Relaxed structures: Na4Zr2Ge4SO13

A second S atom was put on O sites at different distances from the first, in S-doped Na2ZrGe2O7. All runs used one cell of 24 atoms, in which the atoms and the lattice relaxed.

Na4Zr2Ge4SO13 (P1), relaxed in HSE06:
24
Lattice="5.6352 -0.0397 -0.0278 0.315 6.826 0.1863 0.1411 3.3693 9.1308" pbc="T T T"
O 1.557 5.484 0.561
Ge 4.123 1.319 1.195
Na 1.345 3.108 1.196
O 2.453 1.095 1.617
O 4.496 3.044 1.578
O 5.563 7.261 2.345
Zr 1.695 6.229 2.386
O 3.36 5.212 2.902
Ge 4.577 4.009 3.113
O 0.615 4.556 3.122
O 4.277 3.151 4.609
Na 4.754 7.471 4.599
Na 1.679 3.342 4.806
S 1.988 7.468 4.78
O 5.436 5.565 6.162
Ge 1.481 6.076 6.344
O 2.577 4.745 6.397
Zr 4.375 3.819 6.711
O 0.439 2.729 6.878
O 3.596 8.942 7.516
O 1.565 6.949 7.909
Ge 1.942 8.716 7.985
Na 4.684 6.955 8.144
O 4.521 4.625 8.616

Na4Zr2Ge4SO13 (P1), relaxed in PBEsol:
24
Lattice="5.6401 -0.0457 -0.025 0.3079 6.8109 0.1724 0.1417 3.3439 9.0997" pbc="T T T"
O 1.568 5.5 0.549
Ge 4.13 1.315 1.201
Na 1.349 3.113 1.188
O 4.518 3.062 1.529
O 2.452 1.124 1.653
Zr 1.699 6.226 2.383
O 5.571 7.248 2.354
O 3.379 5.227 2.898
Ge 4.588 3.999 3.098
O 0.638 4.543 3.118
O 4.264 3.108 4.582
Na 4.738 7.414 4.581
Na 1.686 3.314 4.774
S 1.984 7.446 4.764
O 5.409 5.531 6.119
Ge 1.464 6.039 6.314
O 2.565 4.697 6.378
Zr 4.37 3.778 6.675
O 0.434 2.705 6.828
O 3.602 8.871 7.449
O 1.536 6.898 7.905
Ge 1.937 8.676 7.931
Na 4.676 6.907 8.114
O 4.518 4.569 8.58

Na4Zr2Ge4SO13 (P1), relaxed in r2SCAN:
24
Lattice="5.6296 -0.044 -0.0326 0.3092 6.8117 0.1875 0.1304 3.3648 9.1105" pbc="T T T"
O 1.528 5.478 0.56
Ge 4.117 1.326 1.189
Na 1.336 3.116 1.195
O 4.489 3.061 1.543
O 2.441 1.117 1.604
Zr 1.686 6.231 2.391
O 5.543 7.263 2.363
O 3.371 5.225 2.897
Ge 4.57 4 3.098
O 0.621 4.541 3.128
O 4.25 3.121 4.581
Na 4.744 7.444 4.595
Na 1.676 3.327 4.789
S 1.99 7.457 4.781
O 5.405 5.557 6.126
Ge 1.463 6.058 6.33
O 2.548 4.716 6.386
Zr 4.361 3.797 6.686
O 0.435 2.708 6.838
O 3.585 8.9 7.506
O 1.545 6.916 7.909
Ge 1.925 8.687 7.967
Na 4.674 6.934 8.129
O 4.527 4.607 8.592

Na4Zr2Ge4SO13 (P1), relaxed in r2SCAN+D3(BJ):
24
Lattice="5.6019 -0.0521 -0.0302 0.2978 6.7961 0.1955 0.1285 3.3695 9.0435" pbc="T T T"
O 1.426 5.505 0.542
Ge 4.098 1.313 1.196
Na 1.338 3.134 1.197
O 4.475 3.051 1.51
O 2.412 1.131 1.573
Zr 1.653 6.233 2.375
O 5.486 7.257 2.423
O 3.333 5.202 2.807
Ge 4.537 3.997 3.059
O 0.614 4.532 3.116
O 4.19 3.125 4.537
Na 1.687 3.308 4.733
Na 4.776 7.508 4.653
S 2.04 7.419 4.761
O 5.365 5.557 6.086
Ge 1.456 6.036 6.3
O 2.511 4.674 6.377
Zr 4.339 3.786 6.643
O 0.42 2.666 6.717
O 3.561 8.874 7.479
O 1.54 6.896 7.876
Ge 1.891 8.674 7.902
Na 4.646 6.916 8.102
O 4.546 4.567 8.543

Na2ZrGe2SO6 (P1), close pair, relaxed in HSE06:
24
Lattice="5.7059 0.057 -0.0782 0.4356 7.0756 -0.0215 0.1181 3.2199 9.0851" pbc="T T T"
O 1.787 5.776 0.362
Na 1.223 3.536 0.77
Ge 4.316 1.456 1.144
O 4.859 3.148 1.474
S 2.332 1.544 1.95
O 5.71 7.425 2.043
Zr 1.71 6.239 2.294
O 3.422 5.249 2.732
Ge 4.691 4.109 2.992
O 0.619 4.709 3.071
Na 4.787 7.8 4.239
O 4.448 3.223 4.483
Na 1.76 3.226 4.636
S 1.953 7.46 4.647
O 5.579 5.575 6.169
Ge 1.539 6.05 6.222
O 2.675 4.739 6.258
Zr 4.473 3.791 6.614
O 0.467 2.618 6.844
O 3.758 9.157 7.189
O 1.867 7.068 7.682
Ge 2.121 8.872 7.716
Na 4.438 6.88 7.785
O 4.583 4.58 8.509

Na2ZrGe2SO6 (P1), close pair, relaxed in PBEsol:
24
Lattice="5.7016 0.0496 -0.0728 0.4261 7.0603 -0.0292 0.122 3.2025 9.0493" pbc="T T T"
O 1.789 5.803 0.347
Na 1.247 3.549 0.793
Ge 4.299 1.442 1.153
O 4.851 3.158 1.42
S 2.32 1.558 1.993
O 5.694 7.404 2.065
Zr 1.707 6.24 2.284
O 3.419 5.252 2.719
Ge 4.684 4.091 2.972
O 0.633 4.69 3.058
Na 4.789 7.744 4.27
O 4.434 3.181 4.458
Na 1.76 3.208 4.602
S 1.969 7.447 4.624
O 5.538 5.558 6.121
O 2.655 4.692 6.233
Ge 1.522 6.022 6.185
Zr 4.462 3.761 6.573
O 0.472 2.607 6.774
O 3.771 9.094 7.127
O 1.844 7.029 7.674
Ge 2.118 8.843 7.654
Na 4.445 6.846 7.796
O 4.573 4.524 8.474

Na2ZrGe2SO6 (P1), close pair, relaxed in r2SCAN:
24
Lattice="5.6994 0.0545 -0.0838 0.4323 7.0554 -0.0176 0.1074 3.2162 9.0662" pbc="T T T"
O 1.774 5.776 0.358
Na 1.204 3.563 0.779
Ge 4.303 1.453 1.139
O 4.843 3.154 1.446
S 2.307 1.56 1.914
O 5.675 7.404 2.066
Zr 1.706 6.239 2.3
O 3.431 5.256 2.736
Ge 4.684 4.094 2.982
O 0.627 4.684 3.077
Na 4.783 7.731 4.262
O 4.421 3.188 4.46
Na 1.762 3.213 4.612
S 1.964 7.454 4.648
O 5.54 5.583 6.118
O 2.644 4.711 6.247
Ge 1.519 6.035 6.207
Zr 4.46 3.774 6.586
O 0.48 2.619 6.799
O 3.762 9.11 7.183
O 1.839 7.042 7.68
Ge 2.114 8.848 7.696
Na 4.432 6.858 7.796
O 4.596 4.564 8.486

Na2ZrGe2SO6 (P1), close pair, relaxed in r2SCAN+D3(BJ):
24
Lattice="5.6771 0.053 -0.0893 0.4292 7.0114 -0.0146 0.0968 3.2006 9.023" pbc="T T T"
O 1.771 5.751 0.36
Na 1.186 3.559 0.777
Ge 4.277 1.446 1.129
O 4.81 3.151 1.42
S 2.282 1.568 1.895
O 5.637 7.356 2.067
Zr 1.7 6.211 2.299
O 3.43 5.251 2.742
Ge 4.666 4.069 2.967
O 0.634 4.647 3.075
Na 4.753 7.631 4.26
O 4.385 3.147 4.429
Na 1.773 3.187 4.57
S 1.954 7.426 4.632
O 5.488 5.566 6.058
O 2.613 4.671 6.212
Ge 1.496 5.998 6.172
Zr 4.435 3.747 6.541
O 0.483 2.614 6.752
O 3.754 9.038 7.153
O 1.81 6.994 7.651
Ge 2.102 8.795 7.657
Na 4.419 6.82 7.773
O 4.578 4.536 8.437

Na2ZrGe2SO6 (P-1), middle pair, relaxed in HSE06:
{"group": "P-1", "cell": {"a": 5.632, "b": 6.895, "c": 9.974, "alpha": 71.09, "beta": 87.72, "gamma": 87.96}, "sites": [["Ge", "2i", 0.2112, 0.241, 0.3111], ["Ge", "2i", 0.2723, 0.7195, 0.1316], ["Na", "2i", 0.221, 0.5222, 0.8764], ["Na", "2i", 0.2242, 0.7558, 0.4622], ["O", "2i", 0.0483, 0.7972, 0.2265], ["O", "2i", 0.0822, 0.8434, 0.6793], ["O", "2i", 0.2225, 0.4555, 0.1481], ["O", "2i", 0.2398, 0.8253, 0.9494], ["O", "2i", 0.4157, 0.0557, 0.2942], ["O", "2i", 0.4387, 0.262, 0.8215], ["S", "2i", 0.282, 0.3366, 0.49], ["Zr", "2i", 0.2611, 0.0422, 0.7607]]}

Na2ZrGe2SO6 (P-1), middle pair, relaxed in PBEsol:
{"group": "P-1", "cell": {"a": 5.635, "b": 6.887, "c": 9.916, "alpha": 70.88, "beta": 87.81, "gamma": 88.17}, "sites": [["Ge", "2i", 0.2107, 0.2397, 0.3117], ["Ge", "2i", 0.2714, 0.7178, 0.1334], ["Na", "2i", 0.2209, 0.7563, 0.4636], ["Na", "2i", 0.2223, 0.5247, 0.8765], ["O", "2i", 0.0471, 0.7926, 0.2314], ["O", "2i", 0.0852, 0.8463, 0.6759], ["O", "2i", 0.2194, 0.4536, 0.1442], ["O", "2i", 0.2374, 0.8296, 0.9491], ["O", "2i", 0.4141, 0.0521, 0.2944], ["O", "2i", 0.4368, 0.2676, 0.8189], ["S", "2i", 0.2876, 0.3406, 0.4889], ["Zr", "2i", 0.262, 0.046, 0.7584]]}

Na2ZrGe2SO6 (P-1), middle pair, relaxed in r2SCAN:
{"group": "P-1", "cell": {"a": 5.629, "b": 6.885, "c": 9.929, "alpha": 70.96, "beta": 87.54, "gamma": 88.03}, "sites": [["Ge", "2i", 0.2099, 0.2392, 0.3101], ["Ge", "2i", 0.2715, 0.7169, 0.1319], ["Na", "2i", 0.22, 0.7553, 0.4629], ["Na", "2i", 0.2206, 0.5246, 0.8767], ["O", "2i", 0.0483, 0.7903, 0.2306], ["O", "2i", 0.0853, 0.8447, 0.6771], ["O", "2i", 0.222, 0.4528, 0.1447], ["O", "2i", 0.2343, 0.8275, 0.9493], ["O", "2i", 0.4109, 0.0511, 0.2929], ["O", "2i", 0.4378, 0.2659, 0.8225], ["S", "2i", 0.2873, 0.3385, 0.487], ["Zr", "2i", 0.2619, 0.0464, 0.7593]]}

Na2ZrGe2SO6 (P-1), middle pair, relaxed in r2SCAN+D3(BJ):
{"group": "P-1", "cell": {"a": 5.61, "b": 6.853, "c": 9.862, "alpha": 70.92, "beta": 87.39, "gamma": 88.1}, "sites": [["Ge", "2i", 0.2095, 0.2376, 0.3098], ["Ge", "2i", 0.2714, 0.7152, 0.1319], ["Na", "2i", 0.2181, 0.7538, 0.464], ["Na", "2i", 0.22, 0.5263, 0.8762], ["O", "2i", 0.0479, 0.7857, 0.2331], ["O", "2i", 0.0873, 0.8459, 0.6752], ["O", "2i", 0.2222, 0.4508, 0.1427], ["O", "2i", 0.231, 0.8289, 0.9489], ["O", "2i", 0.4086, 0.0475, 0.2929], ["O", "2i", 0.4368, 0.2682, 0.8233], ["S", "2i", 0.2907, 0.3403, 0.4854], ["Zr", "2i", 0.2621, 0.0493, 0.7581]]}

Na2ZrGe2SO6 (P1), far pair, relaxed in HSE06:
24
Lattice="5.5938 -0.1806 -0.136 0.1424 6.901 0.2581 -0.1111 3.5011 9.5598" pbc="T T T"
Na 1.223 2.16 0.106
S 0.704 4.84 0.7
Ge 4.063 1.277 1.206
O 2.434 0.646 1.315
O 3.985 2.836 2.088
O 5.386 7.253 2.321
Zr 1.441 6.223 2.674
O 3.061 5.196 3.293
Ge 4.241 3.919 3.457
O 0.244 4.824 3.625
Na 4.439 6.888 4.512
S 1.758 7.732 4.832
O 4.049 3.257 5.073
Na 1.461 3.501 5.133
O 5.317 5.737 6.489
Ge 1.411 6.369 6.466
O 2.496 5.026 6.566
Zr 4.215 4.004 7.038
O 0.336 3.014 7.257
O 1.825 7.234 7.946
O 3.227 9.488 8.24
Na 4.191 7.251 8.309
Ge 1.588 8.957 8.452
O 4.406 5.027 9.087

Na2ZrGe2SO6 (P1), far pair, relaxed in PBEsol:
24
Lattice="5.6015 -0.1872 -0.1408 0.1311 6.8646 0.1775 -0.1315 3.3773 9.3995" pbc="T T T"
Na 1.237 2.339 0.415
S 0.513 5.025 0.589
Ge 4.093 1.204 1.143
O 2.451 0.591 1.274
O 3.912 2.877 1.826
O 5.427 7.325 2.336
Zr 1.447 6.184 2.606
O 3.057 5.147 3.16
Ge 4.238 3.86 3.29
O 0.263 4.722 3.462
Na 4.512 7.195 4.53
S 1.791 7.599 4.788
O 4.03 3.067 4.853
Na 1.472 3.396 4.939
O 5.271 5.581 6.294
O 2.483 4.832 6.431
Ge 1.383 6.177 6.373
Zr 4.219 3.827 6.866
O 0.312 2.82 6.965
O 1.76 7.012 7.899
O 3.202 9.269 7.965
Na 4.127 7.017 8.163
Ge 1.532 8.811 8.204
O 4.481 4.778 8.865

Na2ZrGe2SO6 (P1), far pair, relaxed in r2SCAN:
24
Lattice="5.591 -0.1839 -0.1354 0.1375 6.8723 0.2622 -0.1127 3.4928 9.5444" pbc="T T T"
S 0.683 4.786 0.717
Ge 4.055 1.276 1.195
O 2.427 0.632 1.28
O 3.95 2.832 2.082
O 5.368 7.222 2.322
Zr 1.434 6.194 2.672
O 3.062 5.181 3.32
Ge 4.232 3.89 3.469
O 0.241 4.799 3.647
Na 4.435 6.877 4.505
S 1.756 7.729 4.816
O 4.043 3.208 5.079
Na 1.458 3.494 5.138
Ge 1.409 6.362 6.444
O 2.484 5.007 6.549
O 5.305 5.738 6.473
Zr 4.211 3.992 7.04
O 0.349 3.01 7.26
O 1.839 7.202 7.937
Na 4.199 7.235 8.258
O 3.23 9.45 8.272
Ge 1.586 8.916 8.47
O 4.406 5.025 9.06
Na 1.117 5.613 9.593

Na2ZrGe2SO6 (P1), far pair, relaxed in r2SCAN+D3(BJ):
24
Lattice="5.5716 -0.1848 -0.1375 0.1341 6.8238 0.2601 -0.1186 3.4674 9.4926" pbc="T T T"
S 0.652 4.743 0.719
O 2.413 0.611 1.244
Ge 4.035 1.266 1.177
O 3.902 2.821 2.053
O 5.343 7.181 2.316
Zr 1.424 6.146 2.66
O 3.054 5.155 3.322
Ge 4.211 3.854 3.452
O 0.242 4.749 3.634
Na 4.415 6.878 4.491
S 1.747 7.691 4.784
O 4.025 3.145 5.048
Na 1.449 3.464 5.111
O 5.275 5.707 6.424
Ge 1.4 6.318 6.402
O 2.47 4.961 6.502
Zr 4.196 3.957 7.002
O 0.353 2.984 7.219
O 1.836 7.139 7.902
Na 4.187 7.184 8.187
O 3.222 9.377 8.251
Ge 1.577 8.849 8.44
O 4.394 4.988 8.997
Na 1.106 5.574 9.54
